Relaxed structures: YCuAs2

In YCuAs2, one As atom in 16 (4-fold site) was replaced by P or Sn. All runs used one cell of 32 atoms, in which the atoms and the lattice relaxed.

YCuAs2 (P4/nmm), relaxed in r2SCAN (VASP):
{"group": "P4/nmm", "origin": 2, "cell": {"a": 3.882, "c": 9.942}, "sites": [["As", "2a", 0.25, 0.75, 0], ["As", "2c", 0.25, 0.25, 0.6574], ["Cu", "2b", 0.25, 0.75, 0.5], ["Y", "2c", 0.25, 0.25, 0.2362]]}

P substituting for As (4-fold site) in YCuAs2 (P4/nmm), 1 in 16, relaxed in r2SCAN (VASP):
{"group": "I4mm", "cell": {"a": 7.746, "c": 19.845}, "sites": [["As", "2a", 0, 0, 0.9208], ["As", "4b", 0, 0.5, 0.4217], ["As", "8c", 0.2494, 0.2494, 0.5785], ["As", "8d", 0, 0.2499, 0.25], ["As", "8d", 0, 0.2502, 0.7506], ["Cu", "8d", 0, 0.2437, 0.4981], ["Cu", "8d", 0, 0.2497, 0.9999], ["P", "2a", 0, 0, 0.424], ["Y", "2a", 0, 0, 0.1314], ["Y", "2a", 0, 0, 0.6326], ["Y", "4b", 0, 0.5, 0.1318], ["Y", "8c", 0.2474, 0.2474, 0.3688]]}

P substituting for As (4-fold site) in YCuAs2 (P4/nmm), 1 in 16, relaxed in PBEsol (VASP):
{"group": "I4mm", "cell": {"a": 7.702, "c": 19.435}, "sites": [["As", "2a", 0, 0, 0.9192], ["As", "4b", 0, 0.5, 0.4205], ["As", "8c", 0.2495, 0.2495, 0.5798], ["As", "8d", 0, 0.2497, 0.2499], ["As", "8d", 0, 0.25, 0.7506], ["Cu", "8d", 0, 0.2442, 0.4984], ["Cu", "8d", 0, 0.2496, 0.9999], ["P", "2a", 0, 0, 0.4232], ["Y", "2a", 0, 0, 0.1306], ["Y", "2a", 0, 0, 0.6317], ["Y", "4b", 0, 0.5, 0.1309], ["Y", "8c", 0.2471, 0.2471, 0.3696]]}

Sn substituting for As (4-fold site) in YCuAs2 (P4/nmm), 1 in 16, relaxed in r2SCAN (VASP):
{"group": "I4mm", "cell": {"a": 7.846, "c": 19.764}, "sites": [["As", "2a", 0, 0, 0.9211], ["As", "4b", 0, 0.5, 0.4198], ["As", "8c", 0.2489, 0.2489, 0.0785], ["As", "8d", 0, 0.2466, 0.7482], ["As", "8d", 0, 0.2474, 0.2506], ["Cu", "8d", 0, 0.2485, 0.0005], ["Cu", "8d", 0, 0.2671, 0.5021], ["Sn", "2a", 0, 0, 0.4248], ["Y", "2a", 0, 0, 0.1342], ["Y", "2a", 0, 0, 0.6287], ["Y", "4b", 0, 0.5, 0.1335], ["Y", "8c", 0.2429, 0.2429, 0.8663]]}

Sn substituting for As (4-fold site) in YCuAs2 (P4/nmm), 1 in 16, relaxed in PBEsol (VASP):
{"group": "I4mm", "cell": {"a": 7.812, "c": 19.264}, "sites": [["As", "2a", 0, 0, 0.9204], ["As", "4b", 0, 0.5, 0.4181], ["As", "8c", 0.2492, 0.2492, 0.0798], ["As", "8d", 0, 0.2483, 0.7482], ["As", "8d", 0, 0.2493, 0.2509], ["Cu", "8d", 0, 0.2491, 0.0006], ["Cu", "8d", 0, 0.2659, 0.5017], ["Sn", "2a", 0, 0, 0.422], ["Y", "2a", 0, 0, 0.1333], ["Y", "2a", 0, 0, 0.628], ["Y", "4b", 0, 0.5, 0.1321], ["Y", "8c", 0.2424, 0.2424, 0.8677]]}
